Relaxed structures: Ca2RhAl3

Films of Ca2RhAl3 with (10-10) faces were cut to different thicknesses. Each has the bulk's composition, and bare surfaces. Indices refer to the conventional cell of the ordered crystal (P63/mmc). The in-plane lattice was held at the bulk's, and all atoms relaxed.

The (10-10) surface of Ca2RhAl3 (P63/mmc), 4.8 Å film, relaxed in r2SCAN:
12
Lattice="5.5719 0 0 0 8.7863 0 0 0 16.1992" pbc="T T F"
Ca 0 0.337 6.377
Al 2.786 2.197 6.41
Ca 0 4.056 6.377
Al 1.441 6.59 7.573
Al 4.131 6.59 7.573
Rh 2.786 0 8.1
Rh 2.786 4.393 8.1
Al 1.441 2.197 8.626
Al 4.131 2.197 8.626
Ca 0 4.73 9.822
Al 2.786 6.59 9.79
Ca 0 8.449 9.822

The (10-10) surface of Ca2RhAl3 (P63/mmc), 4.8 Å film, relaxed in PBEsol:
12
Lattice="5.541 0 0 0 8.716 0 0 0 16.1992" pbc="T T F"
Ca 0 0.346 6.405
Al 2.771 2.179 6.429
Ca 0 4.012 6.405
Al 1.418 6.537 7.554
Al 4.123 6.537 7.554
Rh 2.771 0 8.1
Rh 2.771 4.358 8.1
Al 1.418 2.179 8.646
Al 4.123 2.179 8.646
Ca 0 4.704 9.794
Al 2.771 6.537 9.77
Ca 0 8.37 9.794

The (10-10) surface of Ca2RhAl3 (P63/mmc), 9.6 Å film, relaxed in r2SCAN:
24
Lattice="5.5719 0 0 0 8.7863 0 0 0 20.998" pbc="T T F"
Ca 0 0.404 6.433
Ca 0 3.989 6.433
Al 2.786 2.197 6.602
Al 1.481 6.59 7.406
Al 4.091 6.59 7.406
Rh 2.786 4.432 8.09
Rh 2.786 8.748 8.09
Al 1.429 2.197 8.834
Al 4.143 2.197 8.834
Ca 0 4.866 9.728
Al 2.786 6.59 9.695
Ca 0 8.313 9.728
Ca 2.786 0.473 11.27
Al 0 2.197 11.303
Ca 2.786 3.92 11.27
Al 1.357 6.59 12.164
Al 4.215 6.59 12.164
Rh 0 0.038 12.908
Rh 0 4.355 12.908
Al 1.305 2.197 13.592
Al 4.267 2.197 13.592
Al 0 6.59 14.396
Ca 2.786 4.797 14.565
Ca 2.786 8.382 14.565

The (10-10) surface of Ca2RhAl3 (P63/mmc), 9.6 Å film, relaxed in PBEsol:
24
Lattice="5.541 0 0 0 8.716 0 0 0 20.998" pbc="T T F"
Ca 0 0.408 6.46
Ca 0 3.95 6.46
Al 2.771 2.179 6.604
Al 1.458 6.537 7.409
Al 4.083 6.537 7.409
Rh 2.771 4.39 8.104
Rh 2.771 8.684 8.104
Al 1.416 2.179 8.843
Al 4.125 2.179 8.843
Ca 0 4.824 9.73
Al 2.771 6.537 9.695
Ca 0 8.25 9.73
Ca 2.771 0.466 11.268
Al 0 2.179 11.303
Ca 2.771 3.892 11.268
Al 1.354 6.537 12.155
Al 4.187 6.537 12.155
Rh 0 0.032 12.894
Rh 0 4.326 12.894
Al 1.312 2.179 13.589
Al 4.229 2.179 13.589
Al 0 6.537 14.394
Ca 2.771 4.766 14.538
Ca 2.771 8.308 14.538

The (10-10) surface of Ca2RhAl3 (P63/mmc), 14.4 Å film, relaxed in r2SCAN:
36
Lattice="5.5719 0 0 0 8.7863 0 0 0 25.7968" pbc="T T F"
Ca 0 0.404 6.407
Ca 0 3.989 6.407
Al 2.786 2.197 6.581
Al 1.482 6.59 7.394
Al 4.09 6.59 7.394
Rh 2.786 4.426 8.071
Rh 2.786 8.754 8.071
Al 1.436 2.197 8.823
Al 4.135 2.197 8.823
Ca 0 4.858 9.699
Al 2.786 6.59 9.667
Ca 0 8.322 9.699
Ca 2.786 0.487 11.275
Al 0 2.197 11.333
Ca 2.786 3.906 11.275
Al 1.337 6.59 12.146
Al 4.235 6.59 12.146
Rh 0 0 12.898
Rh 0 4.393 12.898
Al 1.337 2.197 13.651
Al 4.235 2.197 13.651
Ca 2.786 4.88 14.522
Al 0 6.59 14.463
Ca 2.786 8.299 14.522
Ca 0 0.465 16.098
Al 2.786 2.197 16.13
Ca 0 3.928 16.098
Al 1.436 6.59 16.973
Al 4.135 6.59 16.973
Rh 2.786 0.032 17.726
Rh 2.786 4.361 17.726
Al 1.482 2.197 18.403
Al 4.09 2.197 18.403
Al 2.786 6.59 19.216
Ca 0 4.797 19.389
Ca 0 8.382 19.389

The (10-10) surface of Ca2RhAl3 (P63/mmc), 14.4 Å film, relaxed in PBEsol:
36
Lattice="5.541 0 0 0 8.716 0 0 0 25.7968" pbc="T T F"
Ca 0 0.408 6.448
Ca 0 3.95 6.448
Al 2.771 2.179 6.598
Al 1.459 6.537 7.409
Al 4.082 6.537 7.409
Rh 2.771 4.386 8.102
Rh 2.771 8.688 8.102
Al 1.422 2.179 8.846
Al 4.119 2.179 8.846
Ca 0 4.818 9.714
Al 2.771 6.537 9.682
Ca 0 8.256 9.714
Ca 2.771 0.481 11.282
Al 0 2.179 11.337
Ca 2.771 3.877 11.282
Al 1.336 6.537 12.146
Al 4.205 6.537 12.146
Rh 0 0 12.898
Rh 0 4.358 12.898
Al 1.336 2.179 13.651
Al 4.205 2.179 13.651
Ca 2.771 4.839 14.515
Al 0 6.537 14.46
Ca 2.771 8.235 14.515
Ca 0 0.46 16.083
Al 2.771 2.179 16.114
Ca 0 3.898 16.083
Al 1.422 6.537 16.95
Al 4.119 6.537 16.95
Rh 2.771 0.028 17.695
Rh 2.771 4.33 17.695
Al 1.459 2.179 18.388
Al 4.082 2.179 18.388
Al 2.771 6.537 19.199
Ca 0 4.766 19.349
Ca 0 8.308 19.349
